Relaxed structures: MgAgCuIn

In MgAgCuIn, one In atom in 8 was replaced by Zn, Ga or Au. All runs used one cell of 32 atoms, in which the atoms and the lattice relaxed.

MgAgCuIn (F-43m), relaxed in PBEsol (VASP):
{"group": "F-43m", "cell": {"a": 6.47}, "sites": [["Ag", "4c", 0.25, 0.25, 0.25], ["Cu", "4d", 0.25, 0.25, 0.75], ["In", "4b", 0, 0, 0.5], ["Mg", "4a", 0, 0, 0]]}

Zn substituting for In in MgAgCuIn (F-43m), 1 in 8, relaxed in r2SCAN (VASP):
{"group": "F-43m", "cell": {"a": 12.953}, "sites": [["Ag", "16e", 0.1249, 0.1249, 0.3751], ["Ag", "16e", 0.1309, 0.1309, 0.8691], ["Cu", "16e", 0.1255, 0.1255, 0.1255], ["Cu", "16e", 0.1303, 0.1303, 0.6303], ["In", "4c", 0.25, 0.25, 0.25], ["In", "24f", 0, 0, 0.2486], ["Mg", "4a", 0, 0, 0], ["Mg", "4b", 0, 0, 0.5], ["Mg", "24g", 0.0002, 0.25, 0.75], ["Zn", "4d", 0.25, 0.25, 0.75]]}

Zn substituting for In in MgAgCuIn (F-43m), 1 in 8, relaxed in PBEsol (VASP):
{"group": "F-43m", "cell": {"a": 12.883}, "sites": [["Ag", "16e", 0.125, 0.125, 0.375], ["Ag", "16e", 0.1307, 0.1307, 0.8693], ["Cu", "16e", 0.1255, 0.1255, 0.1255], ["Cu", "16e", 0.1305, 0.1305, 0.6305], ["In", "4c", 0.25, 0.25, 0.25], ["In", "24f", 0, 0, 0.2487], ["Mg", "4a", 0, 0, 0], ["Mg", "4b", 0, 0, 0.5], ["Mg", "24g", 0.0002, 0.25, 0.75], ["Zn", "4d", 0.25, 0.25, 0.75]]}

Ga substituting for In in MgAgCuIn (F-43m), 1 in 8, relaxed in r2SCAN (VASP):
{"group": "F-43m", "cell": {"a": 12.963}, "sites": [["Ag", "16e", 0.1253, 0.1253, 0.3747], ["Ag", "16e", 0.1304, 0.1304, 0.8696], ["Cu", "16e", 0.1259, 0.1259, 0.1259], ["Cu", "16e", 0.1309, 0.1309, 0.6309], ["Ga", "4d", 0.25, 0.25, 0.75], ["In", "4c", 0.25, 0.25, 0.25], ["In", "24f", 0, 0, 0.2489], ["Mg", "4a", 0, 0, 0], ["Mg", "4b", 0, 0, 0.5], ["Mg", "24g", 0.0008, 0.25, 0.25]]}

Ga substituting for In in MgAgCuIn (F-43m), 1 in 8, relaxed in PBEsol (VASP):
{"group": "F-43m", "cell": {"a": 12.892}, "sites": [["Ag", "16e", 0.1254, 0.1254, 0.3746], ["Ag", "16e", 0.1303, 0.1303, 0.8697], ["Cu", "16e", 0.1259, 0.1259, 0.1259], ["Cu", "16e", 0.1309, 0.1309, 0.6309], ["Ga", "4d", 0.25, 0.25, 0.75], ["In", "4c", 0.25, 0.25, 0.25], ["In", "24f", 0, 0, 0.249], ["Mg", "4a", 0, 0, 0], ["Mg", "4b", 0, 0, 0.5], ["Mg", "24g", 0.0009, 0.25, 0.25]]}

Au substituting for In in MgAgCuIn (F-43m), 1 in 8, relaxed in PBEsol (VASP):
{"group": "F-43m", "cell": {"a": 12.901}, "sites": [["Ag", "16e", 0.1249, 0.1249, 0.8751], ["Ag", "16e", 0.1258, 0.1258, 0.3742], ["Au", "4d", 0.25, 0.25, 0.75], ["Cu", "16e", 0.1256, 0.1256, 0.1256], ["Cu", "16e", 0.1267, 0.1267, 0.6267], ["In", "4c", 0.25, 0.25, 0.25], ["In", "24f", 0, 0, 0.2505], ["Mg", "4a", 0, 0, 0], ["Mg", "4b", 0, 0, 0.5], ["Mg", "24g", 0.0054, 0.25, 0.75]]}
